Relaxed structures: Y9In3N2

In Y9In3N2, one In atom in 6 (site 2 of 2) was replaced by Fe, Sn or Pb. All runs used one cell of 28 atoms, in which the atoms and the lattice relaxed.

Y9In3N2 (P-3m1), relaxed in r2SCAN+rVV10:
{"group": "P-3m1", "cell": {"a": 6.815, "c": 8.364}, "sites": [["In", "1a", 0, 0, 0], ["In", "2d", "1/3", "2/3", 0.666], ["N", "2d", "1/3", "2/3", 0.1645], ["Y", "3e", 0, 0.5, 0], ["Y", "6i", 0.1704, 0.3408, 0.3285]]}

Fe substituting for In (site 2 of 2) in Y9In3N2 (P-3m1), 1 in 6, spin-polarized, relaxed in r2SCAN:
28
Lattice="6.828 0 0 -3.414 5.9132 0 0 0 16.7703" pbc="T T T"
Y 1.68 2.909 0.01
Y 5.093 2.996 0.01
Y 0.048 5.91 0.01
In 3.412 5.909 0.014
N -0.002 3.938 1.367
Y -0.128 2.047 2.821
In 3.412 1.967 2.793
Y 1.699 4.775 2.821
Y -1.577 4.993 2.821
Fe -0.002 3.938 5.474
Y 4.91 0.71 5.624
Y 1.574 1.298 5.624
Y 3.752 3.894 5.624
N 3.412 1.967 6.966
Y -1.624 2.852 8.34
Y 1.75 3.078 8.34
Y -0.133 5.886 8.34
In 3.412 5.909 8.391
N -0.002 3.938 9.742
Y 0.058 2.013 11.129
Y -1.7 4.849 11.129
Y 1.635 4.953 11.129
In 3.412 1.967 11.169
Y 1.759 0.972 14.016
Y 5.1 1.033 14.016
In -0.002 3.938 13.966
Y 3.377 3.896 14.016
N 3.412 1.967 15.402

Fe substituting for In (site 2 of 2) in Y9In3N2 (P-3m1), 1 in 6, spin-polarized, relaxed in PBEsol:
28
Lattice="6.7372 0 0 -3.3686 5.8346 0 0 0 16.5437" pbc="T T T"
Y 1.65 2.856 0.015
Y 5.017 2.97 0.015
Y 0.064 5.832 0.015
In 3.366 5.831 0.02
N -0.002 3.886 1.375
In 3.366 1.941 2.74
Y -0.186 2.026 2.806
Y 1.701 4.657 2.806
Y -1.521 4.976 2.806
Fe -0.002 3.886 5.379
Y 4.78 0.591 5.543
Y 1.491 1.392 5.543
Y 3.829 3.84 5.543
N 3.366 1.941 6.859
Y -1.58 2.775 8.218
Y 1.749 3.075 8.218
Y -0.175 5.808 8.218
In 3.366 5.831 8.283
N -0.002 3.886 9.616
In 3.366 1.941 11.013
Y 0.076 1.984 10.973
Y -1.689 4.769 10.973
Y 1.606 4.905 10.973
Y 1.74 0.951 13.828
Y 5.037 1.028 13.828
Y 3.322 3.845 13.828
In -0.002 3.886 13.777
N 3.366 1.941 15.177

Fe substituting for In (site 2 of 2) in Y9In3N2 (P-3m1), 1 in 6, spin-polarized, relaxed in r2SCAN+rVV10:
28
Lattice="6.8033 0 0 -3.4016 5.8918 0 0 0 16.7114" pbc="T T T"
Y 1.674 2.897 0.01
Y 5.073 2.986 0.01
Y 0.049 5.889 0.01
In 3.399 5.888 0.014
N -0.002 3.924 1.359
Y -0.127 2.037 2.811
In 3.399 1.96 2.783
Y 1.694 4.76 2.811
Y -1.574 4.975 2.811
Fe -0.002 3.924 5.452
Y 4.893 0.707 5.602
Y 1.567 1.293 5.602
Y 3.738 3.881 5.602
N 3.399 1.96 6.946
Y -1.618 2.839 8.315
Y 1.745 3.067 8.315
Y -0.134 5.866 8.315
In 3.399 5.888 8.361
N -0.002 3.924 9.711
Y 0.059 2.004 11.093
In 3.399 1.96 11.13
Y -1.696 4.832 11.093
Y 1.63 4.937 11.093
In -0.002 3.924 13.916
Y 1.751 0.967 13.964
Y 5.084 1.029 13.964
Y 3.364 3.885 13.964
N 3.399 1.96 15.343

Fe substituting for In (site 2 of 2) in Y9In3N2 (P-3m1), 1 in 6, spin-polarized, relaxed in HSE06:
28
Lattice="6.8296 0 0 -3.4148 5.9146 0 0 0 16.7803" pbc="T T T"
Y 1.689 2.921 0
Y 5.1 2.984 0
Y 0.034 5.913 0
In 3.413 5.911 0.013
N -0.002 3.939 1.372
Y -0.092 2.035 2.78
In 3.413 1.968 2.803
Y 1.692 4.813 2.78
Y -1.606 4.969 2.78
Fe -0.002 3.939 5.546
Y 4.95 0.789 5.634
Y 1.623 1.226 5.634
Y 3.665 3.889 5.634
N 3.413 1.968 6.974
Y -1.644 2.88 8.359
Y 1.737 3.047 8.359
Y -0.099 5.891 8.359
In 3.413 5.911 8.396
N -0.002 3.939 9.746
Y 0.044 2.021 11.137
Y -1.686 4.859 11.137
Y 1.636 4.938 11.137
In 3.413 1.968 11.172
Y 1.758 0.983 14.028
Y 5.093 1.027 14.028
In -0.002 3.939 13.976
Y 3.387 3.893 14.028
N 3.413 1.968 15.413

Sn substituting for In (site 2 of 2) in Y9In3N2 (P-3m1), 1 in 6, relaxed in r2SCAN:
28
Lattice="6.8362 0 0 -3.4181 5.9203 0 0 0 16.784" pbc="T T T"
In 0 0 0.001
Y -1.707 2.962 0.003
Y 1.707 2.962 0.003
Y 0 5.918 0.003
N 0 3.947 1.372
Y 0 2.019 2.764
In 3.418 1.973 2.804
Y -1.669 4.911 2.764
Y 1.669 4.911 2.764
Y 1.745 1.008 5.635
Y 5.091 1.008 5.635
Sn 0 3.947 5.585
Y 3.418 3.905 5.635
N 3.418 1.973 7.026
In 0 0 8.389
Y 3.418 0.003 8.389
Y 1.712 2.959 8.389
Y 5.125 2.959 8.389
N 0 3.947 9.762
Y 0 2.019 11.142
Y -1.669 4.911 11.142
Y 1.669 4.911 11.142
In 3.418 1.973 11.2
Y 1.749 1.01 14.029
Y 5.087 1.01 14.029
In 0 3.947 13.976
Y 3.418 3.901 14.029
N 3.418 1.973 15.407

Sn substituting for In (site 2 of 2) in Y9In3N2 (P-3m1), 1 in 6, relaxed in PBEsol:
28
Lattice="6.7553 0 0 -3.3776 5.8503 0 0 0 16.5646" pbc="T T T"
In 0 0 0
Y -1.687 2.926 0.005
Y 1.687 2.926 0.005
Y 0 5.848 0.005
N 0 3.9 1.369
Y 0 1.994 2.732
Y -1.651 4.853 2.732
Y 1.651 4.853 2.732
In 3.378 1.95 2.76
Sn 0 3.9 5.519
Y 1.723 0.995 5.556
Y 5.032 0.995 5.556
Y 3.378 3.86 5.556
N 3.378 1.95 6.918
In 0 0 8.282
Y 3.378 0.001 8.276
Y 1.69 2.925 8.276
Y 5.065 2.925 8.276
N 0 3.9 9.646
Y 0 1.993 11.001
In 3.378 1.95 11.049
Y -1.652 4.854 11.001
Y 1.652 4.854 11.001
Y 1.726 0.996 13.843
Y 5.03 0.996 13.843
In 0 3.9 13.8
Y 3.378 3.858 13.843
N 3.378 1.95 15.195

Sn substituting for In (site 2 of 2) in Y9In3N2 (P-3m1), 1 in 6, relaxed in r2SCAN+rVV10:
28
Lattice="6.8106 0 0 -3.4053 5.8982 0 0 0 16.7183" pbc="T T T"
In 0 0 0.001
Y -1.7 2.95 0.003
Y 1.7 2.95 0.003
Y 0 5.895 0.003
N 0 3.932 1.369
Y 0 2.01 2.755
In 3.405 1.966 2.791
Y -1.665 4.893 2.755
Y 1.665 4.893 2.755
Y 1.737 1.003 5.611
Y 5.074 1.003 5.611
Sn 0 3.932 5.565
Y 3.405 3.893 5.611
N 3.405 1.966 6.996
In 0 0 8.356
Y 3.405 0.003 8.356
Y 1.705 2.948 8.356
Y 5.106 2.948 8.356
N 0 3.932 9.727
Y 0 2.009 11.101
Y -1.665 4.894 11.101
Y 1.665 4.894 11.101
In 3.405 1.966 11.155
In 0 3.932 13.922
Y 1.74 1.005 13.972
Y 5.07 1.005 13.972
Y 3.405 3.889 13.972
N 3.405 1.966 15.344

Sn substituting for In (site 2 of 2) in Y9In3N2 (P-3m1), 1 in 6, relaxed in HSE06:
28
Lattice="6.8286 0 0 -3.4143 5.9138 0 0 0 16.7816" pbc="T T T"
In 0 0 0.003
Y -1.703 2.959 0.003
Y 1.703 2.959 0.003
Y 0 5.909 0.003
N 0 3.943 1.368
Y 0 2.025 2.763
In 3.414 1.971 2.8
Y -1.661 4.901 2.763
Y 1.661 4.901 2.763
Y 1.747 1.009 5.641
Y 5.081 1.009 5.641
Sn 0 3.943 5.586
Y 3.414 3.896 5.641
N 3.414 1.971 7.025
In 0 0 8.387
Y 3.414 0.002 8.385
Y 1.709 2.956 8.385
Y 5.12 2.956 8.385
N 0 3.943 9.762
Y 0 2.023 11.134
Y -1.662 4.902 11.134
Y 1.662 4.902 11.134
In 3.414 1.971 11.197
Y 1.752 1.011 14.032
Y 5.077 1.011 14.032
In 0 3.943 13.975
Y 3.414 3.891 14.032
N 3.414 1.971 15.403

Pb substituting for In (site 2 of 2) in Y9In3N2 (P-3m1), 1 in 6, relaxed in r2SCAN:
28
Lattice="6.8428 0 0 -3.4214 5.926 0 0 0 16.8015" pbc="T T T"
N 0 3.951 1.368
Y 0 2.014 2.748
Y -1.677 4.919 2.748
Y 1.677 4.919 2.748
In 3.421 1.975 2.809
Y 1.748 1.009 5.644
Y 5.095 1.009 5.644
Y 3.421 3.908 5.644
Pb 0 3.951 5.593
N 3.421 1.975 7.038
In 0 0 8.396
Y 3.421 0.011 8.415
Y 1.72 2.958 8.415
Y 5.123 2.958 8.415
N 0 3.951 9.778
Y 0 2.021 11.158
In 3.421 1.975 11.215
Y -1.671 4.915 11.158
Y 1.671 4.915 11.158
Y 1.751 1.011 14.043
Y 5.092 1.011 14.043
Y 3.421 3.904 14.043
In 0 3.951 13.991
N 3.421 1.975 15.421
In 0 0 16.799
Y -1.709 2.964 16.798
Y 1.709 2.964 16.798
Y 0 5.924 16.798

Pb substituting for In (site 2 of 2) in Y9In3N2 (P-3m1), 1 in 6, relaxed in PBEsol:
28
Lattice="6.7623 0 0 -3.3811 5.8563 0 0 0 16.5833" pbc="T T T"
Y -1.689 2.929 -0.002
Y 1.689 2.929 -0.002
Y 0 5.854 -0.002
N 0 3.904 1.364
Y 0 1.989 2.716
Y -1.658 4.862 2.716
Y 1.658 4.862 2.716
In 3.381 1.952 2.764
Pb 0 3.904 5.528
Y 1.726 0.997 5.565
Y 5.036 0.997 5.565
Y 3.381 3.863 5.565
N 3.381 1.952 6.931
In 0 0 8.291
Y 3.381 0.009 8.303
Y 1.698 2.924 8.303
Y 5.064 2.924 8.303
N 0 3.904 9.663
Y 0 1.995 11.018
Y -1.654 4.859 11.018
Y 1.654 4.859 11.018
In 3.381 1.952 11.065
In 0 3.904 13.815
Y 1.728 0.998 13.858
Y 5.035 0.998 13.858
Y 3.381 3.861 13.858
N 3.381 1.952 15.21
In 0 0 16.578

Pb substituting for In (site 2 of 2) in Y9In3N2 (P-3m1), 1 in 6, relaxed in r2SCAN+rVV10:
28
Lattice="6.8167 0 0 -3.4084 5.9034 0 0 0 16.7341" pbc="T T T"
N 0 3.936 1.366
Y 0 2.004 2.74
Y -1.673 4.901 2.74
Y 1.673 4.901 2.74
In 3.408 1.968 2.797
Y 1.739 1.004 5.618
Y 5.077 1.004 5.618
Pb 0 3.936 5.572
Y 3.408 3.895 5.618
N 3.408 1.968 7.007
In 0 0 8.363
Y 3.408 0.01 8.38
Y 1.713 2.947 8.38
Y 5.104 2.947 8.38
N 0 3.936 9.741
Y 0 2.011 11.116
Y -1.667 4.898 11.116
Y 1.667 4.898 11.116
In 3.408 1.968 11.169
In 0 3.936 13.935
Y 1.742 1.006 13.984
Y 5.075 1.006 13.984
Y 3.408 3.892 13.984
N 3.408 1.968 15.357
In 0 0 16.732
Y -1.702 2.953 16.731
Y 1.702 2.953 16.731
Y 0 5.901 16.731

Pb substituting for In (site 2 of 2) in Y9In3N2 (P-3m1), 1 in 6, relaxed in HSE06:
28
Lattice="6.8353 0 0 -3.4176 5.9195 0 0 0 16.8005" pbc="T T T"
In 0 0 -0.001
N 0 3.946 1.364
Y 0 2.02 2.747
Y -1.669 4.91 2.747
Y 1.669 4.91 2.747
In 3.418 1.973 2.806
Y 1.751 1.011 5.649
Y 5.085 1.011 5.649
Pb 0 3.946 5.595
Y 3.418 3.898 5.649
N 3.418 1.973 7.04
In 0 0 8.395
Y 3.418 0.011 8.412
Y 1.718 2.954 8.412
Y 5.117 2.954 8.412
N 0 3.946 9.78
Y 0 2.025 11.151
In 3.418 1.973 11.213
Y -1.664 4.907 11.151
Y 1.664 4.907 11.151
Y 1.754 1.013 14.047
Y 5.081 1.013 14.047
In 0 3.946 13.991
Y 3.418 3.894 14.047
N 3.418 1.973 15.418
Y -1.705 2.962 16.796
Y 1.705 2.962 16.796
Y 0 5.915 16.796
